Relaxed structures: Y2Co2CSn2

In Y2Co2CSn2, every Sn atom was replaced by Al, In or Pb. Each began in the structure of Y2Co2CSn2, and the atoms and the lattice relaxed within its symmetry.

Y2Co2CSn2 (C2/m), relaxed in r2SCAN (VASP) (doubtful: this method may have relaxed the cell to another structure than the given one):
{"group": "C2/m", "cell": {"a": 10.815, "b": 4.192, "c": 7.072, "beta": 125.64}, "sites": [["C", "2a", 0, 0, 0], ["Co", "4i", 0.184, 0, 0.2414], ["Sn", "4i", 0.1678, 0, 0.5954], ["Y", "4i", 0.0587, 0.5, 0.8293]]}

Y2Co2CPb2 (C2/m), relaxed in r2SCAN (VASP):
{"group": "C2/m", "cell": {"a": 11.517, "b": 3.982, "c": 7.295, "beta": 125.62}, "sites": [["C", "2a", 0, 0, 0], ["Co", "4i", 0.1685, 0, 0.055], ["Pb", "4i", 0.1691, 0, 0.6957], ["Y", "4i", 0.0447, 0.5, 0.2638]]}

Y2Co2CAl2 (C2/m), held on the lattice of Y2Co2CSn2, relaxed in PBEsol (VASP):
{"group": "C2/m", "cell": {"a": 11.211, "b": 3.994, "c": 7.109, "beta": 127.61}, "sites": [["Al", "4i", 0.1712, 0, 0.7284], ["C", "2a", 0, 0, 0], ["Co", "4i", 0.1849, 0, 0.0826], ["Y", "4i", 0.0471, 0.5, 0.2738]]}
